Relaxed structures: Ti2Nb8Ge3Si3

One point defect at a time was put into Ti2Nb8Ge3Si3: Ti-on-Si antisite (site 1 of 2); Ge-on-Nb antisite (site 2 of 4); H interstitial. The perfect cell has 32 atoms. Its lattice was held, and the atoms relaxed.

Ti2Nb8Ge3Si3 (P1), relaxed in r2SCAN:
32
Lattice="2.5214 7.1479 0 2.5214 0 -7.1515 -10.0856 0 0" pbc="T T T"
Ti -6.296 0 -7.123
Ti -3.79 0 -7.12
Ti -1.253 0 -7.123
Ti 1.253 0 -7.12
Nb -2.523 2.547 -5.744
Nb 2.52 2.547 -5.744
Nb -5.044 4.603 -5.744
Nb -0.001 4.603 -5.744
Si -7.564 0 -4.847
Si -2.521 0 -4.847
Nb -5.04 1.424 -4.626
Nb 0.002 1.424 -4.626
Nb -2.522 5.724 -4.627
Nb 2.521 5.724 -4.627
Ge -6.304 3.573 -3.583
Ge -3.782 3.575 -3.582
Ge -1.261 3.573 -3.583
Ge 1.261 3.575 -3.582
Nb -7.564 1.435 -2.547
Nb -2.521 1.435 -2.547
Nb -5.045 5.714 -2.549
Nb -0.003 5.714 -2.549
Ge -5.043 0 -2.29
Ge -0.001 0 -2.29
Nb -5.042 2.572 -1.411
Nb 0.001 2.572 -1.411
Nb -7.563 4.574 -1.411
Nb -2.52 4.574 -1.411
Si -7.563 2.286 -0.004
Si -2.52 2.286 -0.004
Si -5.043 4.861 -0.004
Si -0.001 4.861 -0.004

Ti2Nb8Ge3Si3 (P1), relaxed in PBEsol:
32
Lattice="2.5027 7.1015 0.0001 2.5027 -0.0001 -7.1038 -10.0108 0 0" pbc="T T T"
Ti -6.249 -0.001 -7.077
Ti -3.762 0 -7.075
Ti -1.243 -0.001 -7.077
Ti 1.243 0 -7.075
Nb -2.504 2.531 -5.706
Nb 2.502 2.531 -5.706
Nb -5.006 4.572 -5.706
Nb -0.001 4.572 -5.706
Si -7.508 0 -4.812
Si -2.503 0 -4.812
Nb -5.004 1.413 -4.592
Nb 0.002 1.413 -4.592
Nb -2.503 5.689 -4.594
Nb 2.502 5.689 -4.594
Ge -6.257 3.55 -3.558
Ge -3.754 3.551 -3.558
Ge -1.251 3.55 -3.558
Ge 1.251 3.551 -3.558
Nb -7.507 1.423 -2.531
Nb -2.502 1.423 -2.531
Nb -5.007 5.679 -2.532
Nb -0.002 5.679 -2.532
Ge -5.005 0 -2.279
Ge 0 0 -2.279
Nb -5.004 2.554 -1.402
Nb 0.001 2.554 -1.402
Nb -7.507 4.546 -1.401
Nb -2.501 4.546 -1.401
Si -7.507 2.275 -0.003
Si -2.502 2.275 -0.003
Si -5.006 4.826 -0.004
Si -0.001 4.826 -0.004

A neutral Ti-on-Si antisite (site 1 of 2) in Ti2Nb8Ge3Si3 (P1), 32-atom cell, relaxed in r2SCAN:
32
Lattice="2.5214 7.1479 0 2.5214 0 -7.1515 -10.0856 0 0" pbc="T T T"
Ti -6.293 0.001 -7.149
Ti -1.268 0.004 -7.099
Si 0.009 2.293 -7.137
Si 2.517 4.854 -7.134
Ti -1.251 7.146 -7.137
Ti 3.766 7.147 -7.119
Nb -2.535 2.559 -5.799
Nb -0.001 4.597 -5.795
Nb 2.538 2.557 -5.732
Nb -5.052 4.592 -5.73
Si -7.556 0 -4.87
Ti -2.529 0 -4.665
Nb -5.095 1.438 -4.657
Nb -2.565 5.698 -4.658
Nb 0.048 1.452 -4.638
Nb 2.578 5.709 -4.644
Ge -3.785 3.544 -3.593
Ge -6.303 3.569 -3.567
Ge -1.262 3.577 -3.602
Ge 1.265 3.604 -3.585
Nb -7.584 1.433 -2.559
Nb -5.04 5.713 -2.57
Nb -2.51 1.492 -2.463
Nb 0.001 5.654 -2.456
Ge -2.435 7.145 -2.339
Ge 2.441 7.147 -2.337
Nb -5.056 2.567 -1.419
Nb 0.015 2.571 -1.41
Nb -7.54 4.57 -1.408
Nb -2.552 4.582 -1.421
Si -7.568 2.286 -0.013
Si -5.039 4.867 -0.022

A neutral Ti-on-Si antisite (site 1 of 2) in Ti2Nb8Ge3Si3 (P1), 32-atom cell, relaxed in PBEsol:
32
Lattice="2.5027 7.1015 0.0001 2.5027 -0.0001 -7.1038 -10.0108 0 0" pbc="T T T"
Ti -6.245 0 -7.101
Ti -1.26 0.004 -7.053
Ti 1.236 0 -7.075
Si 0.008 2.281 -7.091
Si 2.501 4.819 -7.088
Ti -1.243 7.099 -7.086
Nb -2.514 2.542 -5.758
Nb 0.001 4.566 -5.754
Nb 2.516 2.539 -5.697
Nb -5.013 4.562 -5.695
Si -4.999 7.101 -4.834
Ti -2.511 0.001 -4.636
Nb -5.055 1.425 -4.622
Nb 0.044 1.435 -4.605
Nb -2.545 5.666 -4.621
Nb 2.554 5.677 -4.609
Ge -3.757 3.522 -3.569
Ge -1.252 3.554 -3.579
Ge 1.255 3.578 -3.562
Ge -6.256 3.546 -3.544
Nb -5.003 5.68 -2.551
Nb -7.525 1.42 -2.542
Nb -2.491 1.474 -2.455
Nb 0 5.625 -2.449
Ge -0.068 0 -2.32
Ge -2.428 7.099 -2.323
Nb -5.017 2.55 -1.407
Nb 0.013 2.554 -1.401
Nb -7.486 4.543 -1.399
Nb -2.529 4.553 -1.409
Si -7.513 2.276 -0.013
Si -5.004 4.83 -0.019

A neutral Ge-on-Nb antisite (site 2 of 4) in Ti2Nb8Ge3Si3 (P1), 32-atom cell, relaxed in r2SCAN:
32
Lattice="2.5214 7.1479 0 2.5214 0 -7.1515 -10.0856 0 0" pbc="T T T"
Ti -6.282 0.009 -7.136
Ti -3.818 0.006 -7.112
Si -5.227 2.334 -7.134
Si 0.193 2.29 -7.115
Ti 1.283 7.13 -7.115
Ti 3.775 7.109 -7.139
Nb -5.014 4.618 -5.78
Nb -0.033 4.605 -5.762
Nb -2.502 2.602 -5.721
Nb 2.521 2.558 -5.739
Si -7.575 0.032 -4.864
Si -2.506 0.03 -4.844
Nb -5.007 1.461 -4.663
Nb -2.513 5.728 -4.682
Nb 2.507 5.728 -4.667
Nb -0.025 1.435 -4.637
Ge -6.275 3.625 -3.579
Ge -3.803 3.621 -3.576
Ge -1.268 3.588 -3.579
Ge 1.259 3.587 -3.592
Nb -5.039 5.81 -2.579
Nb -7.475 1.5 -2.508
Nb -2.598 1.483 -2.5
Nb -0.02 5.718 -2.541
Ge -0.003 0.004 -2.316
Ge -2.518 7.048 -2.327
Nb 0 2.544 -1.426
Nb -2.553 4.543 -1.398
Nb -7.56 4.607 -1.428
Ge -5.029 2.172 -1.179
Si -5.054 4.856 -0.068
Si -0.007 4.837 -0.023

A neutral Ge-on-Nb antisite (site 2 of 4) in Ti2Nb8Ge3Si3 (P1), 32-atom cell, relaxed in PBEsol:
32
Lattice="2.5027 7.1015 0.0001 2.5027 -0.0001 -7.1038 -10.0108 0 0" pbc="T T T"
Ti -6.234 0.005 -7.089
Ti -3.788 0.005 -7.07
Si -5.175 2.317 -7.084
Si 0.18 2.277 -7.066
Ti 1.27 7.085 -7.072
Ti 3.746 7.066 -7.093
Nb 2.503 2.543 -5.7
Nb -2.486 2.577 -5.681
Nb -4.98 4.586 -5.737
Nb -0.028 4.576 -5.723
Si -7.518 0.031 -4.83
Si -2.489 0.027 -4.812
Nb -4.972 1.44 -4.625
Nb -0.023 1.423 -4.599
Nb -2.499 5.691 -4.648
Nb 2.492 5.693 -4.628
Ge -6.23 3.596 -3.556
Ge -3.774 3.592 -3.551
Ge -1.258 3.566 -3.555
Ge 1.25 3.565 -3.567
Nb -5.003 5.77 -2.559
Nb -7.427 1.483 -2.496
Nb -2.571 1.467 -2.487
Nb -0.018 5.688 -2.525
Ge -0.004 0.005 -2.3
Ge -2.499 7.004 -2.319
Nb 0.001 2.532 -1.416
Nb -2.531 4.516 -1.39
Nb -7.502 4.574 -1.417
Ge -4.995 2.203 -1.185
Si -5.014 4.814 -0.066
Si -0.008 4.804 -0.02

A neutral H interstitial in Ti2Nb8Ge3Si3 (P1), 32-atom cell, relaxed in r2SCAN:
33
Lattice="2.5214 7.1479 0 2.5214 0 -7.1515 -10.0856 0 0" pbc="T T T"
Ti -3.719 7.093 -7.123
Ti -1.225 7.098 -7.119
Ti 1.306 7.098 -7.123
Ti 3.793 7.089 -7.122
Nb 0.042 4.568 -5.752
Nb -2.486 2.5 -5.746
Nb 2.561 2.525 -5.698
Nb -5.009 4.558 -5.743
Si -5.004 7.095 -4.829
Si 0.039 7.11 -4.845
Nb -5.009 1.386 -4.628
Nb 0.047 1.384 -4.625
Nb -2.485 5.685 -4.631
Nb 2.563 5.689 -4.644
Ge -6.262 3.542 -3.566
Ge -3.744 3.535 -3.581
Ge -1.226 3.54 -3.595
Ge 1.3 3.55 -3.58
Nb -7.529 1.394 -2.542
Nb -2.48 1.396 -2.543
Nb -5.007 5.672 -2.536
Nb 0.037 5.683 -2.545
Ge -2.483 7.105 -2.293
Ge 2.56 7.092 -2.306
Nb 0.038 2.543 -1.455
Nb -5.003 2.524 -1.407
Nb -7.528 4.536 -1.398
Nb -2.478 4.532 -1.41
H 0.037 1.324 0
Si -7.468 2.249 -0.002
Si -2.539 2.251 -0.001
Si -4.996 4.813 -0.001
Si 0.029 4.8 -0.008

A neutral H interstitial in Ti2Nb8Ge3Si3 (P1), 32-atom cell, relaxed in PBEsol:
33
Lattice="2.5027 7.1015 0.0001 2.5027 -0.0001 -7.1038 -10.0108 0 0" pbc="T T T"
H 2.539 1.306 -7.103
Ti -3.686 7.043 -7.077
Ti 3.759 7.04 -7.076
Ti -1.213 7.054 -7.074
Ti 1.293 7.052 -7.077
Nb -2.467 2.486 -5.706
Nb 2.543 2.51 -5.66
Nb -4.971 4.529 -5.706
Nb 0.04 4.537 -5.712
Si -4.967 7.051 -4.8
Si 0.039 7.064 -4.81
Nb -4.971 1.375 -4.594
Nb 0.044 1.373 -4.591
Nb -2.467 5.651 -4.597
Nb 2.543 5.655 -4.608
Ge -3.716 3.512 -3.558
Ge -1.217 3.518 -3.571
Ge 1.29 3.527 -3.555
Ge -6.215 3.52 -3.542
Nb -7.472 1.382 -2.529
Nb -2.463 1.384 -2.528
Nb -4.969 5.64 -2.521
Nb 0.037 5.649 -2.527
Ge 2.541 7.048 -2.288
Ge -2.465 7.06 -2.281
Nb -4.966 2.507 -1.399
Nb 0.038 2.527 -1.444
Nb -7.472 4.509 -1.388
Nb -2.461 4.505 -1.401
Si -7.422 2.237 -0.002
Si -2.512 2.239 -0.001
Si -4.957 4.777 -0.001
Si 0.027 4.765 -0.007
